Relaxed structures: Sr2ScBiO6

Films of Sr2ScBiO6 with (010) faces were cut to different thicknesses. Each has the bulk's composition, and bare surfaces. Indices refer to the conventional cell of the ordered crystal (P21/c). The in-plane lattice was held at the bulk's, and all atoms relaxed.

Sr2ScBiO6 (P21/c), relaxed in PBEsol:
{"group": "P2_1/c", "cell": {"a": 5.757, "b": 5.818, "c": 9.986, "beta": 125.16}, "sites": [["Bi", "2a", 0, 0, 0], ["O", "4e", 0.1718, 0.5216, 0.7509], ["O", "4e", 0.2538, 0.2114, 0.5419], ["O", "4e", 0.331, 0.7133, 0.542], ["Sc", "2d", 0.5, 0, 0.5], ["Sr", "4e", 0.2588, 0.5368, 0.2502]]}

Sr2ScBiO6 (P21/c), relaxed in r2SCAN+D3(BJ)-ATM:
{"group": "P2_1/c", "cell": {"a": 5.771, "b": 5.812, "c": 10.005, "beta": 125.2}, "sites": [["Bi", "2a", 0, 0, 0], ["O", "4e", 0.1752, 0.5184, 0.7499], ["O", "4e", 0.252, 0.2137, 0.5395], ["O", "4e", 0.3259, 0.7138, 0.5395], ["Sc", "2d", 0.5, 0, 0.5], ["Sr", "4e", 0.2574, 0.5332, 0.2502]]}

The (010) surface of Sr2ScBiO6 (P21/c), 5.8 Å film, relaxed in HSE06:
20
Lattice="5.7657 0.0014 0 -0.0043 8.1723 0 0 0 18.3903" pbc="T T F"
O 4.172 0.103 6.674
O 4.113 3.98 6.847
Sr 3.082 6.064 7.167
Sr 2.785 2.084 7.493
O 0.315 2.029 7.844
Bi 5.591 0.046 8.071
Sc 5.533 4.028 8.098
O 5.349 6.157 8.225
O 1.822 7.911 8.408
O 1.812 4.381 8.514
O 4.697 0.295 9.877
O 4.707 3.826 9.983
O 2.468 2.07 10.165
Bi 2.706 4.131 10.319
Sc 2.648 8.113 10.293
O 3.196 6.116 10.546
Sr 5.666 6.171 10.898
Sr 0.202 1.977 11.223
O 1.228 8.066 11.543
O 1.287 4.188 11.716

The (010) surface of Sr2ScBiO6 (P21/c), 5.8 Å film, relaxed in PBEsol:
20
Lattice="5.7574 0 0 -0.0063 8.1643 0 0 0 18.3903" pbc="T T F"
O 4.134 0.109 6.662
O 4.092 3.969 6.864
Sr 3.077 6.053 7.167
Sr 2.791 2.077 7.54
O 0.345 2.045 7.82
Bi 5.584 0.048 8.057
Sc 5.527 4.017 8.098
O 5.316 6.133 8.225
O 1.845 7.886 8.415
O 1.805 4.402 8.509
O 4.687 0.32 9.881
O 4.727 3.803 9.976
O 2.44 2.051 10.166
Bi 2.702 4.13 10.334
Sc 2.645 8.099 10.293
O 3.221 6.127 10.571
Sr 5.667 6.16 10.851
Sr 0.201 1.97 11.224
O 1.21 8.051 11.527
O 1.252 4.191 11.728

The (010) surface of Sr2ScBiO6 (P21/c), 5.8 Å film, relaxed in r2SCAN:
20
Lattice="5.7848 0.0008 0 -0.0052 8.1953 0 0 0 18.3903" pbc="T T F"
O 4.166 0.108 6.664
O 4.121 3.989 6.845
Sr 3.08 6.081 7.173
Sr 2.804 2.087 7.524
O 0.326 2.043 7.844
Bi 5.612 0.045 8.054
Sc 5.554 4.039 8.085
O 5.368 6.166 8.211
O 1.84 7.931 8.421
O 1.815 4.395 8.518
O 4.71 0.298 9.872
O 4.735 3.833 9.97
O 2.478 2.068 10.18
Bi 2.717 4.143 10.336
Sc 2.659 8.136 10.305
O 3.216 6.141 10.546
Sr 5.694 6.185 10.866
Sr 0.191 1.983 11.217
O 1.225 8.086 11.546
O 1.271 4.205 11.726

The (010) surface of Sr2ScBiO6 (P21/c), 5.8 Å film, relaxed in r2SCAN+D3(BJ)-ATM:
20
Lattice="5.7715 0.0006 0 -0.0054 8.1753 0 0 0 18.3903" pbc="T T F"
O 4.156 0.108 6.66
O 4.11 3.978 6.839
Sr 3.069 6.066 7.164
Sr 2.8 2.08 7.526
O 0.33 2.039 7.836
Bi 5.599 0.046 8.054
Sc 5.541 4.029 8.083
O 5.35 6.15 8.211
O 1.837 7.906 8.424
O 1.812 4.39 8.52
O 4.701 0.303 9.87
O 4.725 3.819 9.966
O 2.467 2.062 10.179
Bi 2.711 4.133 10.337
Sc 2.653 8.116 10.307
O 3.213 6.127 10.554
Sr 5.683 6.168 10.865
Sr 0.186 1.978 11.227
O 1.222 8.066 11.551
O 1.267 4.195 11.73

The (010) surface of Sr2ScBiO6 (P21/c), 8.7 Å film, relaxed in HSE06:
30
Lattice="5.7657 0.0014 0 -0.0043 8.1723 0 0 0 21.2992" pbc="T T F"
O 4.037 0.107 6.71
O 3.942 4 6.8
O 0.46 2.035 7.517
Sr 2.986 6.059 7.509
Sc 5.56 4.009 7.744
Bi 5.672 0.072 7.829
Sr 2.892 2.101 7.825
O 5.641 6.141 7.776
O 1.717 7.965 8.778
O 1.731 4.32 8.942
O 4.625 3.798 9.522
O 4.633 0.308 9.565
Sr 0.048 6.063 10.359
Sc 2.883 0.001 10.65
O 2.494 2.03 10.639
Bi 2.881 4.087 10.65
O 3.268 6.144 10.66
Sr 5.714 2.111 10.94
O 1.128 7.865 11.734
O 1.136 4.375 11.778
O 4.03 3.853 12.357
O 4.044 0.209 12.521
O 0.121 2.033 13.523
Sr 2.869 6.072 13.474
Bi 0.089 8.102 13.47
Sc 0.201 4.165 13.555
Sr 2.776 2.115 13.79
O 5.301 6.139 13.782
O 1.819 4.174 14.499
O 1.724 8.067 14.589

The (010) surface of Sr2ScBiO6 (P21/c), 8.7 Å film, relaxed in PBEsol:
30
Lattice="5.7574 0 0 -0.0063 8.1643 0 0 0 21.2992" pbc="T T F"
O 3.99 0.12 6.71
O 3.924 3.975 6.826
O 0.5 2.048 7.508
Sr 2.994 6.049 7.509
Sc 5.56 3.993 7.743
Bi 5.664 0.074 7.812
O 5.589 6.115 7.763
Sr 2.901 2.089 7.886
O 1.722 7.908 8.805
O 1.715 4.356 8.925
O 4.645 3.77 9.522
O 4.617 0.334 9.566
Sr 0.062 6.067 10.329
Sc 2.879 0 10.65
O 2.446 2.013 10.618
Bi 2.876 4.082 10.65
O 3.305 6.151 10.681
Sr 5.689 2.097 10.97
O 1.135 7.83 11.733
O 1.106 4.394 11.777
O 4.036 3.808 12.374
O 4.029 0.257 12.494
Sr 2.85 6.076 13.413
O 0.162 2.049 13.536
Bi 0.087 8.09 13.488
Sc 0.191 4.171 13.556
Sr 2.757 2.115 13.79
O 5.251 6.117 13.791
O 1.827 4.189 14.473
O 1.761 8.044 14.589

The (010) surface of Sr2ScBiO6 (P21/c), 8.7 Å film, relaxed in r2SCAN:
30
Lattice="5.7848 0.0008 0 -0.0052 8.1953 0 0 0 21.2992" pbc="T T F"
O 4.022 0.11 6.704
O 3.946 4.004 6.802
O 0.469 2.049 7.52
Sr 2.99 6.077 7.527
Sc 5.578 4.017 7.73
Bi 5.689 0.071 7.807
O 5.652 6.149 7.765
Sr 2.907 2.1 7.857
O 1.72 7.976 8.799
O 1.721 4.335 8.936
O 4.646 3.803 9.513
O 4.639 0.314 9.554
Sr 0.051 6.087 10.356
Sc 2.892 0 10.65
O 2.495 2.028 10.648
Bi 2.89 4.098 10.65
O 3.285 6.168 10.652
Sr 5.728 2.109 10.943
O 1.14 7.882 11.745
O 1.133 4.393 11.786
O 4.059 3.861 12.364
O 4.06 0.22 12.5
Sr 2.873 6.096 13.443
O 0.128 2.047 13.534
Bi 0.09 8.125 13.492
Sc 0.201 4.179 13.569
Sr 2.789 2.119 13.772
O 5.31 6.147 13.779
O 1.834 4.192 14.497
O 1.757 8.087 14.596

The (010) surface of Sr2ScBiO6 (P21/c), 8.7 Å film, relaxed in r2SCAN+D3(BJ)-ATM:
30
Lattice="5.7715 0.0006 0 -0.0054 8.1753 0 0 0 21.2992" pbc="T T F"
O 4.003 0.104 6.71
O 3.928 3.999 6.807
O 0.469 2.044 7.508
Sr 2.973 6.063 7.549
Sc 5.564 4.007 7.727
Bi 5.674 0.072 7.806
O 5.655 6.134 7.766
Sr 2.9 2.095 7.865
O 1.711 7.968 8.81
O 1.709 4.311 8.941
O 4.633 3.786 9.51
O 4.626 0.321 9.552
Sr 0.05 6.073 10.356
Sc 2.886 0 10.65
Bi 2.883 4.088 10.65
O 3.277 6.153 10.627
O 2.489 2.023 10.672
Sr 5.716 2.103 10.943
O 1.14 7.855 11.747
O 1.133 4.389 11.789
O 4.057 3.865 12.358
O 4.055 0.208 12.49
Sr 2.866 6.081 13.434
O 0.111 2.042 13.533
Bi 0.092 8.104 13.493
Sc 0.202 4.168 13.572
Sr 2.793 2.112 13.75
O 5.297 6.132 13.791
O 1.838 4.177 14.492
O 1.763 8.072 14.589

The (010) surface of Sr2ScBiO6 (P21/c), 11.6 Å film, relaxed in HSE06:
40
Lattice="5.7657 0.0014 0 -0.0043 8.1723 0 0 0 24.208" pbc="T T F"
O 4.032 0.103 6.681
O 3.934 3.994 6.829
O 0.447 2.033 7.532
Sr 2.981 6.061 7.495
Bi 5.66 0.061 7.815
Sr 2.88 2.083 7.803
Sc 5.552 4.013 7.781
O 5.608 6.137 7.789
O 1.697 7.947 8.781
O 1.715 4.355 8.941
O 4.623 0.292 9.54
O 4.637 3.808 9.568
Sr 0.052 6.093 10.431
O 2.472 2.039 10.538
Sc 2.872 0.025 10.636
Bi 2.863 4.073 10.632
O 3.259 6.131 10.697
Sr 5.739 2.053 10.943
O 1.195 4.378 11.863
O 1.167 7.887 11.85
O 4.08 0.293 12.345
O 4.051 3.802 12.358
Sr 2.854 6.139 13.265
O 0.378 2.044 13.511
Sc 5.753 4.111 13.572
Bi 5.744 8.16 13.576
O 5.352 6.126 13.67
Sr 2.937 2.007 13.777
O 1.752 7.894 14.64
O 1.738 4.378 14.668
O 4.599 0.27 15.267
O 4.582 3.861 15.427
O 2.727 2.05 16.419
Bi 2.775 4.146 16.393
Sr 5.761 6.17 16.405
Sc 2.667 8.098 16.427
Sr 0.1 1.974 16.713
O 3.327 6.12 16.676
O 1.049 8.079 17.379
O 1.147 4.188 17.527

The (010) surface of Sr2ScBiO6 (P21/c), 11.6 Å film, relaxed in PBEsol:
40
Lattice="5.7574 0 0 -0.0063 8.1643 0 0 0 24.208" pbc="T T F"
O 3.981 0.111 6.682
O 3.909 3.975 6.859
O 0.479 2.048 7.516
Sr 2.984 6.055 7.511
Bi 5.651 0.064 7.796
Sc 5.549 3.998 7.774
O 5.565 6.112 7.778
Sr 2.885 2.068 7.856
O 1.701 7.902 8.805
O 1.693 4.388 8.931
O 4.611 0.32 9.542
O 4.663 3.784 9.57
Sr 0.069 6.091 10.392
O 2.431 2.023 10.507
Sc 2.869 0.023 10.636
Bi 2.862 4.068 10.632
O 3.297 6.141 10.694
Sr 5.725 2.046 10.961
O 1.171 7.851 11.834
O 1.179 4.411 11.875
O 4.061 0.329 12.333
O 4.053 3.769 12.374
Sr 2.843 6.128 13.247
O 0.422 2.059 13.514
Sc 5.745 4.105 13.572
Bi 5.737 8.15 13.577
O 5.306 6.105 13.701
Sr 2.951 2.009 13.816
O 1.781 7.866 14.638
O 1.729 4.402 14.666
O 4.574 0.305 15.277
O 4.583 3.82 15.403
O 2.69 2.03 16.43
Bi 2.769 4.146 16.412
Sr 0.003 6.15 16.352
Sc 2.667 8.08 16.434
Sr 0.108 1.973 16.697
O 3.355 6.13 16.692
O 1.027 8.057 17.349
O 1.099 4.193 17.526

The (010) surface of Sr2ScBiO6 (P21/c), 11.6 Å film, relaxed in r2SCAN:
40
Lattice="5.7848 0.0008 0 -0.0052 8.1953 0 0 0 24.208" pbc="T T F"
O 4.018 0.105 6.672
O 3.937 4 6.829
O 0.456 2.048 7.532
Sr 2.986 6.082 7.513
Bi 5.68 0.06 7.789
Sr 2.896 2.082 7.83
Sc 5.571 4.022 7.761
O 5.623 6.146 7.772
O 1.701 7.96 8.798
O 1.704 4.372 8.936
O 4.633 0.298 9.526
O 4.663 3.816 9.557
Sr 0.061 6.114 10.417
O 2.477 2.038 10.534
Sc 2.885 0.023 10.634
Bi 2.876 4.084 10.631
O 3.283 6.156 10.684
Sr 5.761 2.056 10.936
O 1.179 7.904 11.844
O 1.199 4.401 11.873
O 4.094 0.303 12.335
O 4.074 3.807 12.364
Sr 2.865 6.153 13.272
O 0.393 2.058 13.524
Sc 5.775 4.121 13.574
Bi 5.766 8.182 13.577
O 5.367 6.136 13.674
Sr 2.956 2.016 13.791
O 1.738 4.395 14.682
O 1.768 7.913 14.651
O 4.599 0.275 15.272
O 4.596 3.863 15.41
O 2.733 2.048 16.436
Bi 2.785 4.157 16.419
Sr 0.001 6.179 16.378
Sc 2.676 8.119 16.447
Sr 0.096 1.984 16.695
O 3.345 6.146 16.676
O 1.042 8.097 17.379
O 1.123 4.203 17.536

The (010) surface of Sr2ScBiO6 (P21/c), 11.6 Å film, relaxed in r2SCAN+D3(BJ)-ATM:
40
Lattice="5.7715 0.0006 0 -0.0054 8.1753 0 0 0 24.208" pbc="T T F"
O 4.004 0.104 6.681
O 3.924 3.991 6.836
O 0.458 2.044 7.534
Sr 2.973 6.067 7.526
Bi 5.667 0.06 7.794
Sr 2.893 2.077 7.845
Sc 5.56 4.013 7.764
O 5.619 6.13 7.776
O 1.697 7.943 8.809
O 1.698 4.358 8.942
O 4.622 0.299 9.53
O 4.652 3.804 9.56
Sr 0.059 6.099 10.423
O 2.469 2.032 10.542
Sc 2.877 0.022 10.636
Bi 2.869 4.074 10.634
O 3.277 6.141 10.684
Sr 5.746 2.051 10.939
O 1.177 7.883 11.845
O 1.196 4.391 11.874
O 4.084 0.304 12.334
O 4.066 3.796 12.363
Sr 2.858 6.138 13.269
O 0.394 2.053 13.524
Sc 5.76 4.11 13.572
Bi 5.752 8.162 13.574
O 5.352 6.12 13.666
Sr 2.948 2.012 13.785
O 1.764 7.891 14.648
O 1.734 4.386 14.678
O 4.586 0.271 15.266
O 4.585 3.856 15.399
O 2.736 2.042 16.432
Bi 2.779 4.147 16.414
Sr 0.004 6.164 16.363
Sc 2.672 8.1 16.444
Sr 0.09 1.979 16.682
O 3.341 6.132 16.674
O 1.036 8.078 17.372
O 1.115 4.191 17.527
